Relaxed structures: In2AlN3

A uniaxial stress strained In2AlN3 along [001]. Positive strain is tensile. Indices refer to the conventional cell of the ordered crystal (I-4m2). The atoms and the rest of the lattice relaxed, so that the only stress is the imposed one.

In2AlN3 (I-4m2), +1.2% uniaxial strain along [001], relaxed in PBEsol (VASP):
{"group": "I-4m2", "cell": {"a": 3.356, "c": 14.568}, "sites": [["Al", "2b", 0, 0, 0.5], ["In", "4e", 0, 0, 0.1588], ["N", "2d", 0, 0.5, 0.75], ["N", "4f", 0, 0.5, 0.0663]]}

In2AlN3 (I-4m2), +2.4% uniaxial strain along [001], relaxed in PBEsol (VASP):
{"group": "I-4m2", "cell": {"a": 3.34, "c": 14.741}, "sites": [["Al", "2b", 0, 0, 0.5], ["In", "4e", 0, 0, 0.159], ["N", "2d", 0, 0.5, 0.75], ["N", "4f", 0, 0.5, 0.0666]]}

In2AlN3 (I-4m2), +3.6% uniaxial strain along [001], relaxed in PBEsol (VASP):
{"group": "I-4m2", "cell": {"a": 3.326, "c": 14.913}, "sites": [["Al", "2b", 0, 0, 0.5], ["In", "4e", 0, 0, 0.1591], ["N", "2d", 0, 0.5, 0.75], ["N", "4f", 0, 0.5, 0.0669]]}

In2AlN3 (I-4m2), +3.6% uniaxial strain along [001], other dimensions held, relaxed in PBEsol (VASP):
{"group": "I-4m2", "cell": {"a": 3.371, "c": 14.913}, "sites": [["Al", "2b", 0, 0, 0.5], ["In", "4e", 0, 0, 0.1591], ["N", "2d", 0, 0.5, 0.75], ["N", "4f", 0, 0.5, 0.0668]]}
